Relaxed structures: ZrWC2

In ZrWC2, one Zr atom in 7 was replaced by V, Nb or Hf. All runs used one cell of 28 atoms, in which the atoms and the lattice relaxed.

V substituting for Zr in ZrWC2 (R-3m), 1 in 7, relaxed in PBEsol (VASP):
{"group": "R-3", "cell": {"a": 8.335, "c": 15.488}, "sites": [["C", "6c", 0, 0, 0.246], ["C", "18f", 0.0448, 0.8144, 0.9131], ["C", "18f", 0.0479, 0.8099, 0.423], ["V", "3a", 0, 0, 0], ["W", "3b", 0, 0, 0.5], ["W", "18f", 0.0484, 0.818, 0.1643], ["Zr", "18f", 0.0508, 0.8082, 0.6675]]}

Nb substituting for Zr in ZrWC2 (R-3m), 1 in 7, relaxed in PBEsol (VASP):
{"group": "R-3", "cell": {"a": 8.368, "c": 15.495}, "sites": [["C", "6c", 0, 0, 0.2449], ["C", "18f", 0.0456, 0.8114, 0.912], ["C", "18f", 0.0479, 0.8098, 0.4226], ["Nb", "3a", 0, 0, 0], ["W", "3b", 0, 0, 0.5], ["W", "18f", 0.0469, 0.8119, 0.166], ["Zr", "18f", 0.0486, 0.8092, 0.667]]}

Hf substituting for Zr in ZrWC2 (R-3m), 1 in 7, relaxed in PBEsol (VASP):
{"group": "R-3", "cell": {"a": 8.379, "c": 15.554}, "sites": [["C", "6c", 0, 0, 0.2443], ["C", "18f", 0.0472, 0.8109, 0.9113], ["C", "18f", 0.0477, 0.8095, 0.4226], ["Hf", "3a", 0, 0, 0], ["W", "3b", 0, 0, 0.5], ["W", "18f", 0.0472, 0.8093, 0.1668], ["Zr", "18f", 0.0478, 0.8095, 0.6666]]}
